Relaxed structures: Ti2TaNbC4

One point defect at a time was put into Ti2TaNbC4: C vacancy (next to 2 Nb, 2 Ta and 2 Ti); C vacancy (next to 2 Ta and 4 Ti); Nb vacancy. The perfect cell has 32 atoms. Its lattice was held, and the atoms relaxed.

A neutral C vacancy (next to 2 Nb, 2 Ta and 2 Ti) in Ti2TaNbC4 (Pmmm), 32-atom cell, relaxed in r2SCAN:
{"group": "Fmm2", "cell": {"a": 8.798, "b": 12.471, "c": 12.478}, "sites": [["C", "4a", 0, 0, 0.1243], ["C", "4a", 0, 0, 0.3739], ["C", "4a", 0, 0, 0.6281], ["C", "8c", 0, 0.2481, 0.8738], ["C", "8c", 0, 0.25, 0.6263], ["C", "16e", 0.2483, 0.1238, 0.9988], ["C", "16e", 0.2484, 0.1238, 0.7511], ["Nb", "8c", 0, 0.1251, 0.5], ["Nb", "8c", 0, 0.1308, 0.0057], ["Ta", "8c", 0, 0.1249, 0.2501], ["Ta", "8c", 0, 0.1307, 0.7443], ["Ti", "8b", 0.25, 0.25, 0.1245], ["Ti", "8b", 0.25, 0.25, 0.3753], ["Ti", "8d", 0.2394, 0, 0.3752], ["Ti", "8d", 0.2499, 0, 0.6247]]}

A neutral C vacancy (next to 2 Nb, 2 Ta and 2 Ti) in Ti2TaNbC4 (Pmmm), 32-atom cell, relaxed in PBEsol:
{"group": "Fmm2", "cell": {"a": 8.741, "b": 12.386, "c": 12.391}, "sites": [["C", "4a", 0, 0, 0.1239], ["C", "4a", 0, 0, 0.3742], ["C", "4a", 0, 0, 0.6278], ["C", "8c", 0, 0.2481, 0.8742], ["C", "8c", 0, 0.25, 0.6259], ["C", "16e", 0.2483, 0.1238, 0.9988], ["C", "16e", 0.2485, 0.1238, 0.7511], ["Nb", "8c", 0, 0.125, 0.5], ["Nb", "8c", 0, 0.1305, 0.0055], ["Ta", "8c", 0, 0.1249, 0.2501], ["Ta", "8c", 0, 0.1303, 0.7447], ["Ti", "8b", 0.25, 0.25, 0.1246], ["Ti", "8b", 0.25, 0.25, 0.3753], ["Ti", "8d", 0.2396, 0, 0.3752], ["Ti", "8d", 0.25, 0, 0.6246]]}

A neutral C vacancy (next to 2 Ta and 4 Ti) in Ti2TaNbC4 (Pmmm), 32-atom cell, relaxed in r2SCAN:
{"group": "Fmmm", "cell": {"a": 8.798, "b": 12.471, "c": 12.478}, "sites": [["C", "4a", 0, 0, 0], ["C", "8c", 0, 0.25, 0.25], ["C", "8h", 0, 0.2481, 0.5], ["C", "8i", 0, 0, 0.2517], ["C", "32p", 0.2481, 0.1242, 0.377], ["Nb", "8d", 0.25, 0, 0.25], ["Nb", "8f", 0.25, 0.25, 0.25], ["Ta", "8e", 0.25, 0.25, 0], ["Ta", "8g", 0.2363, 0, 0], ["Ti", "16m", 0, 0.1256, 0.1261], ["Ti", "16m", 0, 0.1309, 0.3687]]}

A neutral C vacancy (next to 2 Ta and 4 Ti) in Ti2TaNbC4 (Pmmm), 32-atom cell, relaxed in PBEsol:
{"group": "Fmmm", "cell": {"a": 8.741, "b": 12.386, "c": 12.391}, "sites": [["C", "4a", 0, 0, 0], ["C", "8c", 0, 0.25, 0.25], ["C", "8h", 0, 0.2482, 0.5], ["C", "8i", 0, 0, 0.2517], ["C", "32p", 0.2481, 0.1242, 0.3766], ["Nb", "8d", 0.25, 0, 0.25], ["Nb", "8f", 0.25, 0.25, 0.25], ["Ta", "8e", 0.25, 0.25, 0], ["Ta", "8g", 0.2373, 0, 0], ["Ti", "16m", 0, 0.1255, 0.1259], ["Ti", "16m", 0, 0.1308, 0.3688]]}

A neutral Nb vacancy in Ti2TaNbC4 (Pmmm), 32-atom cell, relaxed in r2SCAN:
{"group": "Fmmm", "cell": {"a": 8.798, "b": 12.471, "c": 12.478}, "sites": [["C", "8d", 0.25, 0, 0.25], ["C", "8e", 0.25, 0.25, 0], ["C", "8f", 0.25, 0.25, 0.25], ["C", "8g", 0.2424, 0, 0], ["C", "16m", 0, 0.1254, 0.1265], ["C", "16m", 0, 0.1271, 0.3721], ["Nb", "4a", 0, 0, 0], ["Nb", "8h", 0, 0.2458, 0.5], ["Ta", "8c", 0, 0.25, 0.25], ["Ta", "8i", 0, 0, 0.2538], ["Ti", "32p", 0.2478, 0.1233, 0.3769]]}

A neutral Nb vacancy in Ti2TaNbC4 (Pmmm), 32-atom cell, relaxed in PBEsol:
{"group": "Fmmm", "cell": {"a": 8.741, "b": 12.386, "c": 12.391}, "sites": [["C", "8d", 0.25, 0, 0.25], ["C", "8e", 0.25, 0.25, 0], ["C", "8f", 0.25, 0.25, 0.25], ["C", "8g", 0.244, 0, 0], ["C", "16m", 0, 0.1254, 0.1262], ["C", "16m", 0, 0.1264, 0.3731], ["Nb", "4a", 0, 0, 0], ["Nb", "8h", 0, 0.2466, 0.5], ["Ta", "8c", 0, 0.25, 0.25], ["Ta", "8i", 0, 0, 0.2533], ["Ti", "32p", 0.248, 0.1235, 0.3766]]}
